Relaxed structures: VTe2

In VTe2, every V atom was replaced by Si or Nb. Each began in the structure of VTe2, and the atoms and the lattice relaxed within its symmetry.

SiTe2 (P-3m1), relaxed in PBE+D3(BJ):
{"group": "P-3m1", "cell": {"a": 3.744, "c": 6.514}, "sites": [["Si", "1a", 0, 0, 0], ["Te", "2d", "1/3", "2/3", 0.2512]]}

SiTe2 (P-3m1), held on the lattice of VTe2, relaxed in PBE+D3(BJ):
{"group": "P-3m1", "cell": {"a": 3.576, "c": 6.36}, "sites": [["Si", "1a", 0, 0, 0], ["Te", "2d", "1/3", "2/3", 0.2647]]}
